Si3GeS4 (P1)

Si3GeS4 was derived from SiSe (P1) by replacing 25% of the Si by Ge in an ordered pattern, then replacing Se by S.

We optimised the atoms and lattice with plane-wave r2SCAN+D3(BJ) in our DFT code. We then ran mBEEF (VASP) on the result. For comparison we relaxed it with the hybrid HSE06+D3(BJ) (our DFT code) and rVV10 (our DFT code).

Computing times, on virtual CPUs of a shared AMD EPYC server
Method | k-points | One run
r2SCAN+D3(BJ) (our DFT code) | 8×6×5 | 2.3 min on 1 CPU
rVV10 (our DFT code) | 8×6×5 | 1.7 min on 1 CPU
mBEEF (VASP) | 8×6×5 | not given
SCAN (GPAW) | 8×6×5 | not given
M06-SX (VASP) | 4×3×3 | not given
HSE06+D3(BJ) (our DFT code) | 8×6×5 | 82 s on 4 CPUs
One run is the wall time to compute the 8-atom cell from scratch, at fixed geometry with those k-points, plus any analysis of its bands, orbitals and charges, which differs between methods.

The formation energy's elemental references include the S8 molecule. HSE06+D3(BJ) (our DFT code): In tests on layered crystals, this functional made a layer's own lattice about 1% too small, and put the layers about 3% too close. mBEEF is a meta-GGA that was fitted to molecules, solids and adsorption together. mBEEF typically makes a semiconductor's gap 0.5 eV too narrow.

Band gap (eV): r2SCAN+D3(BJ) gives 0.08, HSE06+D3(BJ) gives 0.52, rVV10 gives 0.00, mBEEF gives 0.42
Formation energy (eV/atom): r2SCAN+D3(BJ) gives −0.446, HSE06+D3(BJ) gives −0.458, rVV10 gives −0.413
Volume per atom (Å³): r2SCAN+D3(BJ) gives 23.92, HSE06+D3(BJ) gives 22.89, rVV10 gives 24.13
Bulk modulus (GPa): rVV10 gives 27
Harmonic-mean electron mass (m_e): HSE06+D3(BJ) gives 0.476, mBEEF gives 0.510
Harmonic-mean hole mass (m_e): HSE06+D3(BJ) gives 0.22, mBEEF gives 0.21
Shear modulus (GPa): rVV10 gives 13

At 0 K, r2SCAN+D3(BJ) finds no imaginary vibration at the zone centre.

The crystal is triclinic (P1). Its primitive cell in fractional coordinates:
a, b, c = 4.614, 6.353, 7.3 Å; α, β, γ = 114.89°, 80.86°, 96.92°
Ge 0.996 0.0002 0.9921
Si 0.5165 0.9997 0.4946
Si 0.0276 0.0014 0.6585
Si 0.5105 0.9991 0.171
S 0.7914 0.2849 0.68
S 0.2946 0.289 0.1918
S 0.2498 0.71 0.9831
S 0.7494 0.7164 0.4774